Relaxed structures: Si

In pure Si, a fraction x of the Si atoms was replaced by Ge. Every composition used one cell of 4 atoms, and the atoms and the lattice relaxed.

SiGe3 (P3m1), relaxed in PBE (GPAW):
{"group": "P3m1", "cell": {"a": 4.006, "c": 6.608}, "sites": [["Ge", "1a", 0, 0, 0.9323], ["Ge", "1c", "2/3", "1/3", 0.0632], ["Ge", "1c", "2/3", "1/3", 0.442], ["Si", "1a", 0, 0, 0.5625]]}
